Relaxed structures: MnPtSb

In MnPtSb, one Sb atom in 8 was replaced by Ga or As. All runs used one cell of 24 atoms, in which the atoms and the lattice relaxed.

Ga substituting for Sb in MnPtSb (F-43m), 1 in 8, spin-polarized, relaxed in PBEsol (VASP):
{"group": "F-43m", "cell": {"a": 12.198}, "sites": [["Ga", "4a", 0, 0, 0], ["Mn", "4c", 0.25, 0.25, 0.25], ["Mn", "4d", 0.25, 0.25, 0.75], ["Mn", "24f", 0, 0, 0.2448], ["Pt", "16e", 0.1229, 0.1229, 0.8771], ["Pt", "16e", 0.1248, 0.1248, 0.3752], ["Sb", "4b", 0, 0, 0.5], ["Sb", "24g", 0.0003, 0.25, 0.75]]}

As substituting for Sb in MnPtSb (F-43m), 1 in 8, spin-polarized, relaxed in PBEsol (VASP):
{"group": "F-43m", "cell": {"a": 12.225}, "sites": [["As", "4a", 0, 0, 0], ["Mn", "4c", 0.25, 0.25, 0.25], ["Mn", "4d", 0.25, 0.25, 0.75], ["Mn", "24f", 0, 0, 0.2489], ["Pt", "16e", 0.1214, 0.1214, 0.8786], ["Pt", "16e", 0.125, 0.125, 0.375], ["Sb", "4b", 0, 0, 0.5], ["Sb", "24g", 0.001, 0.25, 0.75]]}

As substituting for Sb in MnPtSb (F-43m), 1 in 8, spin-polarized, relaxed in r2SCAN (VASP):
{"group": "F-43m", "cell": {"a": 12.374}, "sites": [["As", "4a", 0, 0, 0], ["Mn", "4c", 0.25, 0.25, 0.25], ["Mn", "4d", 0.25, 0.25, 0.75], ["Mn", "24f", 0, 0, 0.2485], ["Pt", "16e", 0.1221, 0.1221, 0.8779], ["Pt", "16e", 0.1249, 0.1249, 0.3751], ["Sb", "4b", 0, 0, 0.5], ["Sb", "24g", 0.0005, 0.25, 0.75]]}
